Relaxed structures: Hf5CN4

One point defect at a time was put into Hf5CN4: N vacancy (site 1 of 2); Hf vacancy (site 1 of 3); O interstitial. The perfect cell has 30 atoms. Its lattice was held, and the atoms relaxed.

Hf5CN4 (R-3m), relaxed in r2SCAN (VASP):
{"group": "R-3m", "cell": {"a": 3.212, "c": 39.227}, "sites": [["C", "3b", 0, 0, 0.5], ["Hf", "3a", 0, 0, 0], ["Hf", "6c", 0, 0, 0.1996], ["Hf", "6c", 0, 0, 0.3991], ["N", "6c", 0, 0, 0.0984], ["N", "6c", 0, 0, 0.2999]]}

A neutral N vacancy (site 1 of 2) in Hf5CN4 (R-3m), 30-atom cell, relaxed in r2SCAN (VASP):
29
Lattice="-4.818 2.7817 0 4.818 2.7817 0 -1.606 -0.9272 -13.0758" pbc="T T T"
N -4.806 2.777 -11.769
N -1.617 2.776 -11.775
N 1.608 2.795 -11.769
Hf -1.604 0.931 -10.489
Hf -3.208 3.709 -10.489
Hf -0.003 3.707 -10.489
N -3.208 1.857 -9.218
N -0.007 1.857 -9.212
N -1.607 4.629 -9.212
Hf -4.818 2.781 -7.843
Hf -1.606 2.782 -7.796
Hf 1.606 2.782 -7.843
C -1.606 0.928 -6.537
C -3.212 3.708 -6.537
C 0.001 3.709 -6.535
Hf -3.274 1.819 -5.241
Hf 0.062 1.817 -5.243
Hf 3.211 1.927 -5.243
N 0 0.001 -3.873
N 1.607 2.781 -3.873
Hf -1.605 0.884 -2.587
Hf 1.569 0.95 -2.587
Hf 0.039 3.731 -2.589
N -3.219 1.85 -1.294
N 0.005 1.852 -1.291
N 3.212 1.86 -1.291
Hf -4.818 2.781 -0.003
Hf -1.61 2.779 -0.023
Hf 1.605 2.782 -0.003

A neutral N vacancy (site 1 of 2) in Hf5CN4 (R-3m), 30-atom cell, relaxed in PBEsol (VASP):
29
Lattice="-4.7949 2.7684 0 4.7949 2.7684 0 -1.5983 -0.9228 -13.0067" pbc="T T T"
Hf -0.001 1.846 -13.005
Hf 3.196 1.845 -13.005
N -4.783 2.764 -11.709
N -1.609 2.762 -11.713
N 1.6 2.781 -11.709
Hf -1.597 0.926 -10.431
Hf -3.193 3.69 -10.431
Hf -0.003 3.69 -10.431
N -3.192 1.848 -9.16
N -0.006 1.848 -9.156
N -1.599 4.607 -9.156
Hf -4.794 2.768 -7.813
Hf -1.599 2.768 -7.767
Hf 1.598 2.769 -7.813
C -1.599 0.924 -6.498
C -3.196 3.69 -6.498
C 0.001 3.691 -6.496
Hf -3.26 1.809 -5.214
Hf 0.065 1.807 -5.216
Hf 3.195 1.921 -5.216
N 0.001 0 -3.859
N 1.599 2.769 -3.859
Hf -1.597 0.866 -2.565
Hf 1.55 0.952 -2.565
Hf 0.049 3.719 -2.567
N -3.2 1.843 -1.294
N 0.001 1.846 -1.291
N 3.197 1.847 -1.291
Hf -1.601 2.767 -0.025

A neutral Hf vacancy (site 1 of 3) in Hf5CN4 (R-3m), 30-atom cell, relaxed in r2SCAN (VASP):
29
Lattice="-4.818 2.7817 0 4.818 2.7817 0 -1.606 -0.9272 -13.0758" pbc="T T T"
N -0.002 0 -11.789
N -1.607 2.78 -11.789
N 1.605 2.781 -11.779
Hf -1.637 0.909 -10.507
Hf 1.607 0.961 -10.504
Hf 0.03 3.692 -10.504
N -3.207 1.848 -9.209
N 0 1.855 -9.211
N 3.209 1.862 -9.209
Hf -4.815 2.779 -7.829
Hf -1.606 2.785 -7.829
Hf 1.603 2.78 -7.797
C -1.607 0.927 -6.537
C 1.608 0.93 -6.527
C 0.003 3.709 -6.527
Hf -3.178 1.839 -5.201
Hf -0.03 1.837 -5.203
Hf 3.215 1.892 -5.201
N -4.714 2.721 -3.898
N 1.503 2.722 -3.893
N -1.606 2.902 -3.898
Hf 1.606 0.929 -2.613
Hf 0.002 3.707 -2.613
N -3.298 1.903 -1.251
N 0.083 1.903 -1.253
N -1.607 4.537 -1.251
Hf -0.066 0.037 -0.038
Hf -1.607 2.706 -0.038
Hf 1.668 2.818 -0.034

A neutral Hf vacancy (site 1 of 3) in Hf5CN4 (R-3m), 30-atom cell, relaxed in PBEsol (VASP):
29
Lattice="-4.7949 2.7684 0 4.7949 2.7684 0 -1.5983 -0.9228 -13.0067" pbc="T T T"
N -0.002 0 -11.73
N -1.599 2.767 -11.73
N 1.597 2.768 -11.716
Hf -1.623 0.908 -10.448
Hf 1.6 0.95 -10.445
Hf 0.024 3.679 -10.445
N -3.192 1.84 -9.155
N -0.001 1.845 -9.157
N 3.194 1.852 -9.155
Hf -4.792 2.765 -7.794
Hf -1.6 2.772 -7.794
Hf 1.594 2.766 -7.768
C -1.599 0.922 -6.503
C 1.599 0.925 -6.491
C 0.002 3.691 -6.491
Hf -3.163 1.829 -5.167
Hf -0.03 1.828 -5.17
Hf 3.199 1.883 -5.167
N -4.707 2.717 -3.879
N 1.51 2.718 -3.875
N -1.598 2.87 -3.879
Hf 1.598 0.925 -2.597
Hf 0.002 3.689 -2.597
N -3.27 1.887 -1.25
N 0.072 1.887 -1.251
N -1.599 4.53 -1.25
Hf -0.06 0.034 -0.038
Hf -1.599 2.699 -0.038
Hf 1.656 2.801 -0.035

A neutral O interstitial in Hf5CN4 (R-3m), 30-atom cell, relaxed in r2SCAN (VASP):
31
Lattice="-4.818 2.7817 0 4.818 2.7817 0 -1.606 -0.9272 -13.0758" pbc="T T T"
Hf -3.14 1.836 -13.012
Hf 0.051 1.798 -13.016
Hf -1.578 4.619 -13.016
N -1.564 2.746 -11.699
N 1.666 2.747 -11.7
N -4.766 2.762 -11.7
Hf 0.048 3.677 -10.459
Hf -1.55 0.894 -10.436
Hf -3.161 3.684 -10.436
N -3.152 1.83 -9.205
N 0.052 1.816 -9.198
N -1.561 4.611 -9.198
Hf 1.658 2.736 -7.85
Hf -4.78 2.759 -7.85
Hf -1.537 2.762 -7.851
C -1.57 0.908 -6.555
C -3.158 3.66 -6.555
C 0.069 3.689 -6.556
Hf -3.159 1.825 -5.329
Hf 0.052 1.825 -5.251
Hf -1.553 4.606 -5.251
N -0.22 0.126 -3.917
N 1.657 2.438 -3.917
N -1.283 2.909 -3.917
O -3.16 1.825 -3.286
Hf -1.558 0.898 -2.541
Hf -3.161 3.676 -2.541
Hf 0.056 3.681 -2.542
N 0.051 1.824 -1.297
N -1.555 4.606 -1.297
N -3.164 1.823 -0.962

A neutral O interstitial in Hf5CN4 (R-3m), 30-atom cell, relaxed in PBEsol (VASP):
31
Lattice="-4.7949 2.7684 0 4.7949 2.7684 0 -1.5983 -0.9228 -13.0067" pbc="T T T"
Hf -3.129 1.825 -12.94
Hf 0.05 1.794 -12.942
Hf -1.566 4.594 -12.942
N -4.743 2.746 -11.645
N -1.555 2.734 -11.644
N 1.656 2.735 -11.645
Hf -1.543 0.891 -10.382
Hf -3.145 3.666 -10.382
Hf 0.048 3.659 -10.401
N -3.138 1.82 -9.149
N 0.052 1.809 -9.142
N -1.553 4.588 -9.142
Hf -4.754 2.745 -7.817
Hf -1.532 2.747 -7.817
Hf 1.65 2.726 -7.817
C -1.56 0.903 -6.523
C -3.143 3.645 -6.523
C 0.067 3.67 -6.524
Hf -3.144 1.816 -5.287
Hf 0.052 1.817 -5.224
Hf -1.546 4.584 -5.224
N -0.197 0.113 -3.902
N 1.649 2.452 -3.902
N -1.298 2.882 -3.902
O -3.145 1.816 -3.254
Hf -1.543 0.89 -2.528
Hf -3.146 3.666 -2.528
Hf 0.049 3.66 -2.529
N 0.051 1.816 -1.281
N -1.547 4.583 -1.281
N -3.148 1.814 -0.967
